Computed properties of HfW2GeO8 (P4/mmm)

HfW2GeO8 was derived from HfZr2TiO8 (P-4m2; itself made from HfO2 by substitution) by replacing Ti by Ge, then replacing Zr by W.

The geometry is from PBEsol (VASP, 520 eV cutoff) under symmetry constraints. Values from the machine-learned potential SevenNet-l3i5 follow a separate relaxation.

Computing times, on virtual CPUs of a shared server
Method | k-points | One run
PBEsol (VASP) | 9×9×3 | 2.4 min on 2 CPUs
r2SCAN (VASP) | 9×9×3 | 5.9 min on 2 CPUs
SevenNet-l3i5 | n/a | 1 s on 1 CPU
One run is the wall time to compute the 12-atom cell from scratch, at fixed geometry with those k-points, plus any analysis of its bands, orbitals and charges, which differs between methods.

A machine-learned potential finds that this structure, once disturbed, distorts and gains at least 96 meV per atom. The density of states is a broadened average over interpolated bands, and can be 20% or more from the value at the Fermi level itself.

data_HfW2GeO8
_symmetry_space_group_name_H-M 'P4/mmm'
_symmetry_Int_Tables_number 123
_cell_length_a 3.497
_cell_length_b 3.497
_cell_length_c 9.898
_cell_angle_alpha 90
_cell_angle_beta 90
_cell_angle_gamma 90
loop_
_atom_site_label
_atom_site_fract_x
_atom_site_fract_y
_atom_site_fract_z
O1 0 0.5 0.3643
O2 0 0.5 0.1277
Ge1 0 0 0.5
W1 0.5 0.5 0.2573
Hf1 0 0 0

At 0 K, SevenNet-l3i5 finds it unstable, with imaginary vibration at the zone centre (down to 159i cm⁻¹).

Property | PBEsol | SevenNet-l3i5
Formation energy (eV/atom) | −2.088 | n/a
Volume per atom (Å³) | 10.09 | 10.50
Density of states within 0.4 eV of E_F (states/eV per atom) | 0.46 | n/a

It has no band gap in PBEsol, and the states at the Fermi level are mainly W d.